Relaxed structures: InGa2TeSe2

In InGa2TeSe2, one Te atom in 8 (site 2 of 2) was replaced by P, S or Bi. All runs used one cell of 48 atoms, in which the atoms and the lattice relaxed.

InGa2TeSe2 (P3m1), relaxed in HSE06+D3(BJ):
{"group": "P3m1", "cell": {"a": 3.915, "c": 24.209}, "sites": [["Ga", "1a", 0, 0, 0.388], ["Ga", "1b", "1/3", "2/3", 0.6171], ["Ga", "1c", "2/3", "1/3", 0.0446], ["Ga", "1c", "2/3", "1/3", 0.9444], ["In", "1a", 0, 0, 0.2805], ["In", "1b", "1/3", "2/3", 0.7241], ["Se", "1a", 0, 0, 0.7777], ["Se", "1b", "1/3", "2/3", 0.9004], ["Se", "1c", "2/3", "1/3", 0.2269], ["Se", "1c", "2/3", "1/3", 0.4326], ["Te", "1a", 0, 0, 0.5628], ["Te", "1b", "1/3", "2/3", 0.0988]]}

P substituting for Te (site 2 of 2) in InGa2TeSe2 (P3m1), 1 in 8, spin-polarized, relaxed in r2SCAN+D3(BJ):
{"group": "P3m1", "cell": {"a": 7.901, "c": 24.542}, "sites": [["Ga", "1a", 0, 0, 0.3912], ["Ga", "1b", "1/3", "2/3", 0.0418], ["Ga", "1b", "1/3", "2/3", 0.9428], ["Ga", "1c", "2/3", "1/3", 0.6164], ["Ga", "3d", 0.1536, 0.3073, 0.6136], ["Ga", "3d", 0.3334, 0.1667, 0.9428], ["Ga", "3d", 0.3335, 0.1667, 0.0418], ["Ga", "3d", 0.5006, 0.0013, 0.3912], ["In", "1a", 0, 0, 0.2846], ["In", "1c", "2/3", "1/3", 0.7223], ["In", "3d", 0.166, 0.332, 0.7203], ["In", "3d", 0.5004, 0.0008, 0.2846], ["P", "1a", 0, 0, 0.5733], ["Se", "1a", 0, 0, 0.7743], ["Se", "1b", "1/3", "2/3", 0.232], ["Se", "1b", "1/3", "2/3", 0.4339], ["Se", "1c", "2/3", "1/3", 0.8995], ["Se", "3d", 0.0022, 0.5011, 0.7738], ["Se", "3d", 0.1666, 0.3333, 0.8997], ["Se", "3d", 0.3325, 0.1662, 0.435], ["Se", "3d", 0.3331, 0.1666, 0.2314], ["Te", "1c", "2/3", "1/3", 0.095], ["Te", "3d", 0.0015, 0.5007, 0.5659], ["Te", "3d", 0.1667, 0.3333, 0.0949]]}

P substituting for Te (site 2 of 2) in InGa2TeSe2 (P3m1), 1 in 8, spin-polarized, relaxed in rVV10:
{"group": "P3m1", "cell": {"a": 8.095, "c": 24.375}, "sites": [["Ga", "1a", 0, 0, 0.3924], ["Ga", "1b", "1/3", "2/3", 0.0437], ["Ga", "1b", "1/3", "2/3", 0.9419], ["Ga", "1c", "2/3", "1/3", 0.6153], ["Ga", "3d", 0.1521, 0.3042, 0.6119], ["Ga", "3d", 0.3334, 0.1667, 0.9419], ["Ga", "3d", 0.3334, 0.1667, 0.0437], ["Ga", "3d", 0.5007, 0.0014, 0.392], ["In", "1a", 0, 0, 0.2829], ["In", "1c", "2/3", "1/3", 0.7242], ["In", "3d", 0.1659, 0.3317, 0.7216], ["In", "3d", 0.5004, 0.0009, 0.2826], ["P", "1a", 0, 0, 0.5692], ["Se", "1a", 0, 0, 0.7772], ["Se", "1b", "1/3", "2/3", 0.2288], ["Se", "1b", "1/3", "2/3", 0.4358], ["Se", "1c", "2/3", "1/3", 0.8974], ["Se", "3d", 0.0026, 0.5013, 0.7764], ["Se", "3d", 0.1666, 0.3333, 0.8976], ["Se", "3d", 0.3324, 0.1662, 0.4372], ["Se", "3d", 0.3329, 0.1665, 0.2283], ["Te", "1c", "2/3", "1/3", 0.0981], ["Te", "3d", 0.0016, 0.5008, 0.5638], ["Te", "3d", 0.1667, 0.3333, 0.098]]}

S substituting for Te (site 2 of 2) in InGa2TeSe2 (P3m1), 1 in 8, relaxed in r2SCAN+D3(BJ):
{"group": "P3m1", "cell": {"a": 7.865, "c": 24.889}, "sites": [["Ga", "1a", 0, 0, 0.3878], ["Ga", "1b", "1/3", "2/3", 0.0426], ["Ga", "1b", "1/3", "2/3", 0.9451], ["Ga", "1c", "2/3", "1/3", 0.6177], ["Ga", "3d", 0.159, 0.318, 0.6167], ["Ga", "3d", 0.3334, 0.1667, 0.9449], ["Ga", "3d", 0.3334, 0.1667, 0.0424], ["Ga", "3d", 0.5004, 0.0008, 0.388], ["In", "1a", 0, 0, 0.2828], ["In", "1c", "2/3", "1/3", 0.722], ["In", "3d", 0.1647, 0.3295, 0.7216], ["In", "3d", 0.5003, 0.0007, 0.283], ["S", "1a", 0, 0, 0.5774], ["Se", "1a", 0, 0, 0.7761], ["Se", "1b", "1/3", "2/3", 0.2306], ["Se", "1b", "1/3", "2/3", 0.431], ["Se", "1c", "2/3", "1/3", 0.9017], ["Se", "3d", 0.0016, 0.5008, 0.7737], ["Se", "3d", 0.1668, 0.3336, 0.9019], ["Se", "3d", 0.3324, 0.1662, 0.4317], ["Se", "3d", 0.3334, 0.1667, 0.2301], ["Te", "1c", "2/3", "1/3", 0.0953], ["Te", "3d", 0.1666, 0.3332, 0.0953], ["Te", "3d", 0.5004, 0.0008, 0.5648]]}

S substituting for Te (site 2 of 2) in InGa2TeSe2 (P3m1), 1 in 8, relaxed in rVV10:
{"group": "P3m1", "cell": {"a": 8.059, "c": 24.665}, "sites": [["Ga", "1a", 0, 0, 0.3896], ["Ga", "1b", "1/3", "2/3", 0.044], ["Ga", "1b", "1/3", "2/3", 0.9435], ["Ga", "1c", "2/3", "1/3", 0.6162], ["Ga", "3d", 0.159, 0.3179, 0.6151], ["Ga", "3d", 0.3334, 0.1667, 0.9433], ["Ga", "3d", 0.3335, 0.1667, 0.0438], ["Ga", "3d", 0.5005, 0.0011, 0.3896], ["In", "1a", 0, 0, 0.2814], ["In", "1c", "2/3", "1/3", 0.7236], ["In", "3d", 0.1647, 0.3294, 0.7231], ["In", "3d", 0.5004, 0.0009, 0.2814], ["S", "1a", 0, 0, 0.575], ["Se", "1a", 0, 0, 0.7788], ["Se", "1b", "1/3", "2/3", 0.228], ["Se", "1b", "1/3", "2/3", 0.4337], ["Se", "1c", "2/3", "1/3", 0.8988], ["Se", "3d", 0.0016, 0.5008, 0.7764], ["Se", "3d", 0.1668, 0.3336, 0.899], ["Se", "3d", 0.3323, 0.1662, 0.4347], ["Se", "3d", 0.3332, 0.1666, 0.2274], ["Te", "1c", "2/3", "1/3", 0.098], ["Te", "3d", 0.1666, 0.3332, 0.098], ["Te", "3d", 0.5005, 0.001, 0.562]]}

S substituting for Te (site 2 of 2) in InGa2TeSe2 (P3m1), 1 in 8, relaxed in HSE06+D3(BJ):
{"group": "P3m1", "cell": {"a": 7.786, "c": 24.199}, "sites": [["Ga", "1a", 0, 0, 0.3889], ["Ga", "1b", "1/3", "2/3", 0.0444], ["Ga", "1b", "1/3", "2/3", 0.9442], ["Ga", "1c", "2/3", "1/3", 0.6166], ["Ga", "3d", 0.1586, 0.3172, 0.6148], ["Ga", "3d", 0.3334, 0.1667, 0.0443], ["Ga", "3d", 0.3335, 0.1667, 0.9441], ["Ga", "3d", 0.5006, 0.0013, 0.3892], ["In", "1a", 0, 0, 0.2814], ["In", "1c", "2/3", "1/3", 0.7233], ["In", "3d", 0.1644, 0.3288, 0.7221], ["In", "3d", 0.5005, 0.001, 0.2817], ["S", "1a", 0, 0, 0.5735], ["Se", "1a", 0, 0, 0.7785], ["Se", "1b", "1/3", "2/3", 0.2279], ["Se", "1b", "1/3", "2/3", 0.4334], ["Se", "1c", "2/3", "1/3", 0.8994], ["Se", "3d", 0.0025, 0.5013, 0.7759], ["Se", "3d", 0.1668, 0.3336, 0.8997], ["Se", "3d", 0.332, 0.166, 0.4344], ["Se", "3d", 0.3334, 0.1667, 0.2272], ["Te", "1c", "2/3", "1/3", 0.0989], ["Te", "3d", 0.1666, 0.3332, 0.0989], ["Te", "3d", 0.5005, 0.001, 0.5617]]}

Bi substituting for Te (site 2 of 2) in InGa2TeSe2 (P3m1), 1 in 8, spin-polarized, relaxed in r2SCAN+D3(BJ):
{"group": "P3m1", "cell": {"a": 7.882, "c": 25.071}, "sites": [["Bi", "1a", 0, 0, 0.5546], ["Ga", "1a", 0, 0, 0.3849], ["Ga", "1b", "1/3", "2/3", 0.0428], ["Ga", "1b", "1/3", "2/3", 0.946], ["Ga", "1c", "2/3", "1/3", 0.6205], ["Ga", "3d", 0.0009, 0.5004, 0.385], ["Ga", "3d", 0.1598, 0.3196, 0.6214], ["Ga", "3d", 0.3333, 0.1667, 0.0427], ["Ga", "3d", 0.3333, 0.1667, 0.9459], ["In", "1a", 0, 0, 0.2806], ["In", "1c", "2/3", "1/3", 0.7246], ["In", "3d", 0.0006, 0.5003, 0.2807], ["In", "3d", 0.1664, 0.3328, 0.7253], ["Se", "1a", 0, 0, 0.7778], ["Se", "1b", "1/3", "2/3", 0.2283], ["Se", "1b", "1/3", "2/3", 0.4286], ["Se", "1c", "2/3", "1/3", 0.9033], ["Se", "3d", 0.1667, 0.3335, 0.9034], ["Se", "3d", 0.3335, 0.1667, 0.2287], ["Se", "3d", 0.3338, 0.1669, 0.4279], ["Se", "3d", 0.5004, 0.0008, 0.777], ["Te", "1c", "2/3", "1/3", 0.0949], ["Te", "3d", 0.0025, 0.5012, 0.5686], ["Te", "3d", 0.1666, 0.3332, 0.095]]}

Bi substituting for Te (site 2 of 2) in InGa2TeSe2 (P3m1), 1 in 8, spin-polarized, relaxed in rVV10:
{"group": "P3m1", "cell": {"a": 8.086, "c": 24.829}, "sites": [["Bi", "1a", 0, 0, 0.5516], ["Ga", "1a", 0, 0, 0.3861], ["Ga", "1b", "1/3", "2/3", 0.0442], ["Ga", "1b", "1/3", "2/3", 0.9443], ["Ga", "1c", "2/3", "1/3", 0.6188], ["Ga", "3d", 0.001, 0.5005, 0.3867], ["Ga", "3d", 0.1596, 0.3191, 0.6199], ["Ga", "3d", 0.3333, 0.1666, 0.0442], ["Ga", "3d", 0.3333, 0.1667, 0.9442], ["In", "1a", 0, 0, 0.2787], ["In", "1c", "2/3", "1/3", 0.7261], ["In", "3d", 0.0008, 0.5004, 0.2792], ["In", "3d", 0.1666, 0.3333, 0.727], ["Se", "1a", 0, 0, 0.7806], ["Se", "1b", "1/3", "2/3", 0.2256], ["Se", "1b", "1/3", "2/3", 0.4316], ["Se", "1c", "2/3", "1/3", 0.9005], ["Se", "3d", 0.1667, 0.3335, 0.9006], ["Se", "3d", 0.3334, 0.1667, 0.4308], ["Se", "3d", 0.3338, 0.1669, 0.226], ["Se", "3d", 0.5006, 0.0012, 0.78], ["Te", "1c", "2/3", "1/3", 0.0976], ["Te", "3d", 0.0029, 0.5014, 0.566], ["Te", "3d", 0.1666, 0.3333, 0.0977]]}
